Computed properties of Pt4Zr4CN (C2/m)

Pt4Zr4CN was derived from Hf2Zr2N (P-3m1) by replacing 50% of the N by C in an ordered pattern, then replacing Hf by Pt.

The DFT code relaxed the cell in PBEsol, with the DFT code's soft PAW datasets, plane waves to 420 eV, Gaussian smearing of 0.1 eV. That geometry also served for the hybrid HSE06. A copy was also relaxed with the machine-learned potential PET-OMat-S.

Computing times, on virtual CPUs of a shared AMD EPYC server
Method | k-points | One run
PBEsol | 9×6×9 | 2 min on 1 CPU
HSE06 | 9×6×9 | 2.5 min on 16 CPUs
HSE12s | 9×6×9 | 2.3 min on 16 CPUs
PET-OMat-S | n/a | under 1 s on 1 CPU
One run is the wall time to compute the 10-atom cell from scratch, at fixed geometry with those k-points, plus any analysis of its bands, orbitals and charges, which differs between methods.

An atom moved by 1.0 Å as the cell relaxed, so its bonds may not be those that it was built with. The cell's proportions changed by 30% as it relaxed. A machine-learned potential finds that this structure, once disturbed, distorts and gains at least 505 meV per atom. The formation energy's elemental references include diamond-cubic C. HSE06 tends to make a metal's bands too wide and its moments too large, so a GGA is often nearer to measurement. The density of states is a broadened average over interpolated bands, and can be 20% or more from the value at the Fermi level itself.

The crystal is monoclinic (C2/m). Its primitive cell in extended XYZ format, in Å:
10
Lattice="-2.872 0 0 0 6.2596 0.4962 1.436 -3.9881 -9.9796" pbc="T T T"
C 0 0 0
N -1.436 3.13 0.248
Zr -1.436 -1.385 -3.541
Zr 0 1.747 -3.505
Zr 0 3.657 -5.943
Zr -1.436 0.525 -5.978
Pt -1.436 -0.899 -8.277
Pt 0 1.925 -8.153
Pt 0 3.17 -1.206
Pt -1.436 0.347 -1.331

Property | Method and value
Formation energy (eV/atom) | PBEsol gives 0.256, PET-OMat-S gives 0.221
Volume per atom (Å³) | PBEsol gives 17.37, PET-OMat-S gives 18.31
Density of states at E_F (states/eV per atom) | PBEsol gives 0.90, HSE06 gives 0.52
Highest phonon at Γ (cm⁻¹) | PBEsol gives 635, PET-OMat-S gives 614

It has no band gap in PBEsol. It has none in HSE06 or HSE12s either. r2SCAN in a DFT program has no result, as its relaxation didn't settle in 14 steps.

At 0 K, PBEsol finds it unstable, with imaginary vibration at the zone centre (down to 292i cm⁻¹). In PBEsol it is unstable against its elements.